Computed properties of SiGe8C (R3m)

This crystal was modelled from SnGe8C (R3m; itself made from Ge by substitution) by replacing Sn by Si.

Method
The geometry is from r2SCAN (VASP, 520 eV cutoff) under symmetry constraints. Values from the machine-learned potential MACE-MPA-0 follow a separate relaxation.

Computing times, on virtual CPUs of a shared Intel Xeon server
Method | k-points | One run
r2SCAN (VASP) | 9×9×9 | 2.7 min on 12 CPUs
v2-sregTM (VASP) | 9×9×9 | 3.7 min on 12 CPUs
r2SCAN+rVV10 (VASP) | 9×9×9 | 8.2 min on 2 CPUs
MACE-MPA-0 | n/a | under 1 s on 1 CPU
One run is the wall time to compute the 10-atom cell from scratch, at fixed geometry with those k-points, plus any analysis of its bands, orbitals and charges, which differs between methods.

In a related crystal, the density of states at E_F still moved on a denser k-mesh. The formation energy's elemental references include diamond-cubic C. The density of states is a broadened average over interpolated bands, and can be 20% or more from the value at the Fermi level itself. A review of the runs doubts the density of states, as the k-mesh, or the interpolation on it, may be too coarse.

Structure
{"space_group": "R3m (No. 160, hexagonal axes)", "abc_angstrom": [3.865, 3.865, 47.351], "angles": [90, 90, 120], "sites": [["C", "3a", 0, 0, 0.9988], ["Ge", "3a", 0, 0, 0.3443], ["Ge", "3a", 0, 0, 0.3961], ["Ge", "3a", 0, 0, 0.748], ["Ge", "3a", 0, 0, 0.1491], ["Ge", "3a", 0, 0, 0.2009], ["Ge", "3a", 0, 0, 0.553], ["Ge", "3a", 0, 0, 0.6044], ["Ge", "3a", 0, 0, 0.9568], ["Si", "3a", 0, 0, 0.7986]]}

Properties
Property | r2SCAN | MACE-MPA-0
Formation energy (eV/atom) | 0.273 | 0.256
Volume per atom (Å³) | 20.42 | 20.77
Bulk modulus (GPa) | n/a | 68
Density of states at E_F (states/eV per atom) | 0.06 | n/a

It has no band gap in r2SCAN, and the states at the Fermi level are mainly Ge p.

Stability
At 0 K, MACE-MPA-0 finds no imaginary vibration in a supercell of 40 atoms. In r2SCAN it is unstable against its elements.